Relaxed structures: TeO2

In TeO2, one Te atom in 8 was replaced by Co or Au. All runs used one cell of 24 atoms, in which the atoms and the lattice relaxed.

Co substituting for Te in TeO2 (P41212), 1 in 8, spin-polarized, relaxed in r2SCAN:
{"group": "C2", "cell": {"a": 16.427, "b": 6.83, "c": 6.729, "beta": 110.54}, "sites": [["Co", "2a", 0, 0.1195, 0], ["O", "4c", 0.0253, 0.0536, 0.761], ["O", "4c", 0.033, 0.5402, 0.2278], ["O", "4c", 0.0907, 0.699, 0.6456], ["O", "4c", 0.1049, 0.1963, 0.1449], ["O", "4c", 0.1586, 0.7947, 0.2448], ["O", "4c", 0.1592, 0.2981, 0.7321], ["O", "4c", 0.2112, 0.9304, 0.9208], ["O", "4c", 0.2206, 0.4364, 0.414], ["Te", "2b", 0, 0.5256, 0.5], ["Te", "4c", 0.1209, 0.002, 0.6709], ["Te", "4c", 0.1322, 0.5062, 0.1543], ["Te", "4c", 0.248, 0.9706, 0.2566]]}

Co substituting for Te in TeO2 (P41212), 1 in 8, spin-polarized, relaxed in PBEsol:
{"group": "C2", "cell": {"a": 16.007, "b": 6.826, "c": 6.736, "beta": 111.85}, "sites": [["Co", "2a", 0, 0.1112, 0], ["O", "4c", 0.0226, 0.0534, 0.7588], ["O", "4c", 0.0316, 0.5279, 0.225], ["O", "4c", 0.0945, 0.6959, 0.6502], ["O", "4c", 0.1104, 0.1872, 0.1471], ["O", "4c", 0.1531, 0.7952, 0.2279], ["O", "4c", 0.1552, 0.3019, 0.7115], ["O", "4c", 0.2169, 0.9428, 0.9253], ["O", "4c", 0.2299, 0.444, 0.4099], ["Te", "2b", 0, 0.5171, 0.5], ["Te", "4c", 0.1211, 0.0035, 0.6639], ["Te", "4c", 0.1324, 0.5047, 0.1433], ["Te", "4c", 0.2456, 0.9794, 0.2583]]}

Co substituting for Te in TeO2 (P41212), 1 in 8, spin-polarized, relaxed in HISS:
{"group": "C2", "cell": {"a": 16.484, "b": 6.814, "c": 6.685, "beta": 110.3}, "sites": [["Co", "2a", 0, 0.122, 0], ["O", "4c", 0.0278, 0.0513, 0.7653], ["O", "4c", 0.0353, 0.545, 0.2328], ["O", "4c", 0.0886, 0.7029, 0.6436], ["O", "4c", 0.1013, 0.1995, 0.1449], ["O", "4c", 0.1603, 0.296, 0.7363], ["O", "4c", 0.1626, 0.7897, 0.2449], ["O", "4c", 0.2096, 0.9315, 0.9196], ["O", "4c", 0.217, 0.4349, 0.4173], ["Te", "2b", 0, 0.5315, 0.5], ["Te", "4c", 0.1207, 0.0013, 0.6738], ["Te", "4c", 0.1325, 0.5058, 0.16], ["Te", "4c", 0.2495, 0.9653, 0.2552]]}

Au substituting for Te in TeO2 (P41212), 1 in 8, relaxed in r2SCAN:
{"group": "C2", "cell": {"a": 16.561, "b": 6.877, "c": 6.816, "beta": 113.57}, "sites": [["Au", "2a", 0, 0.1013, 0], ["O", "4c", 0.0245, 0.095, 0.7339], ["O", "4c", 0.0441, 0.5121, 0.246], ["O", "4c", 0.0874, 0.7045, 0.6649], ["O", "4c", 0.1283, 0.155, 0.1802], ["O", "4c", 0.1531, 0.7816, 0.214], ["O", "4c", 0.1622, 0.2931, 0.6978], ["O", "4c", 0.2125, 0.9526, 0.9292], ["O", "4c", 0.2382, 0.4505, 0.4183], ["Te", "2b", 0, 0.5286, 0.5], ["Te", "4c", 0.1201, 0.0178, 0.6621], ["Te", "4c", 0.1374, 0.496, 0.1598], ["Te", "4c", 0.2381, 0.9767, 0.2501]]}

Au substituting for Te in TeO2 (P41212), 1 in 8, relaxed in PBEsol:
{"group": "C2", "cell": {"a": 16.306, "b": 6.89, "c": 6.794, "beta": 113.92}, "sites": [["Au", "2a", 0, 0.1009, 0], ["O", "4c", 0.021, 0.089, 0.7287], ["O", "4c", 0.0406, 0.5124, 0.2387], ["O", "4c", 0.0913, 0.7003, 0.6633], ["O", "4c", 0.1296, 0.1583, 0.1791], ["O", "4c", 0.1517, 0.7835, 0.2048], ["O", "4c", 0.1563, 0.2949, 0.6891], ["O", "4c", 0.2172, 0.9582, 0.9281], ["O", "4c", 0.2402, 0.4541, 0.4179], ["Te", "2b", 0, 0.5218, 0.5], ["Te", "4c", 0.1198, 0.0141, 0.6548], ["Te", "4c", 0.1364, 0.496, 0.1514], ["Te", "4c", 0.2406, 0.978, 0.2514]]}
